Relaxed structures: MoCrAl

The amount of Si in MoCrAl was varied, by putting it in place of one Al atom in cells of 27 and 15 atoms. In each cell the atoms and the lattice relaxed.

Si substituting for Al in MoCrAl (I4mm), 11.1% Si, relaxed in PBEsol (GPAW):
{"group": "I4mm", "cell": {"a": 9.184, "c": 8.749}, "sites": [["Al", "8c", 0.1661, 0.1661, 0.4953], ["Al", "8d", 0, 0.3375, 0.9959], ["Cr", "2a", 0, 0, 0.3198], ["Cr", "8c", 0.1649, 0.1649, 0.8264], ["Cr", "8d", 0, 0.3324, 0.3205], ["Mo", "2a", 0, 0, 0.6864], ["Mo", "8c", 0.1649, 0.1649, 0.1781], ["Mo", "8d", 0, 0.3323, 0.6833], ["Si", "2a", 0, 0, 0.9957]]}

Si substituting for Al in MoCrAl (I4mm), 20% Si, relaxed in PBEsol (GPAW):
{"group": "I4", "cell": {"a": 6.836, "c": 8.7}, "sites": [["Al", "8c", 0.096, 0.7011, 0.4954], ["Cr", "2a", 0, 0, 0.3224], ["Cr", "8c", 0.099, 0.7037, 0.8251], ["Mo", "2a", 0, 0, 0.6844], ["Mo", "8c", 0.0982, 0.7039, 0.1791], ["Si", "2a", 0, 0, 0.9951]]}
